Ti4ZnAlN2 (P-6m2)

This crystal was derived from V4ZnAlN2 (P-6m2) by replacing V by Ti.

Method
r2SCAN: meta-GGA DFT (our DFT code), gave the structure
HSE06: hybrid DFT (our DFT code), relaxed for itself
PBEsol: plane-wave DFT (our DFT code), relaxed for itself

Computing times, on virtual CPUs of a shared AMD EPYC server
Method | k-points | One run
r2SCAN (our DFT code) | 16×16×3 | 56 s on 1 CPU
PBEsol (our DFT code) | 16×16×3 | 24 s on 1 CPU
TM (VASP) | 16×16×3 | not given
r2SCAN+D3(BJ)-ATM+SOC (our DFT code) | 16×16×3 | 2.2 min on 1 CPU
HSE06 (our DFT code) | 13×13×3 | 40 s on 6 CPUs
HSEsol (our DFT code) | 13×13×3 | 36 s on 6 CPUs
PBEsol+DMFT (w2dynamics) | 18×18×4 | not given
One run is the wall time to compute the 8-atom cell from scratch, at fixed geometry with those k-points, plus any analysis of its bands, orbitals and charges, which differs between methods. DMFT's k-points and times are for primitive cells, which can have fewer atoms, and one run covers its bands and all the iterations of its loop.

The resistivity is only the part that phonons cause in a perfect, ordered crystal, by the Boltzmann equation with harmonic phonons and no thermal expansion. In tests, half of 74 compounds measured 1.1 to 2 times r2SCAN's value, or 1.2 to 2.1 times PBEsol's, in part from their defects. A quarter measured more, carbides often several times as much, and a few about a third less than was computed. The mean over directions is the inverse of the mean conductivity, and is near a polycrystal's value. HSE06 tends to make a metal's bands too wide and its moments too large, so a GGA is often nearer to measurement.

Structure
The crystal is hexagonal (P-6m2). Its primitive cell in POSCAR format:
Ti4ZnAlN2
1.0
2.9879 0 0
-1.494 2.5876 0
0 0 13.4665
N Al Ti Zn
2 1 4 1
Direct
0.6667 0.3333 0.2472
0.6667 0.3333 0.7528
0.3333 0.6667 0.5
0 0 0.3342
0 0 0.6658
0.3333 0.6667 0.1636
0.3333 0.6667 0.8364
0 0 0

Properties
Method | Formation energy (eV/atom) | Volume per atom (Å³) | Resistivity from phonons at 300 K (mean over directions), in μΩ cm | Bulk modulus (GPa)
r2SCAN | −1.226 | 13.01 | 44.3 | n/a
HSE06 | −1.196 | 12.92 | n/a | n/a
PBEsol | −1.222 | 12.80 | 41.0 | 160

It has no band gap in r2SCAN, and the states at the Fermi level are mainly Ti d. It has none in HSE06 or HSEsol either. Dynamical mean-field theory (PBEsol+DMFT in w2dynamics; U = 4.6 eV and J = 0.57 eV on Ti d; a static U of 6 eV on N p) describes the paramagnet at 600 K. Such results depend on U and J, and some true Mott insulators stay metals. The paramagnet is a Fermi liquid. It has a mass enhancement of 1.2 and no large unscreened d moment.

Stability
At 0 K, r2SCAN finds no imaginary vibration in a supercell of 400 atoms.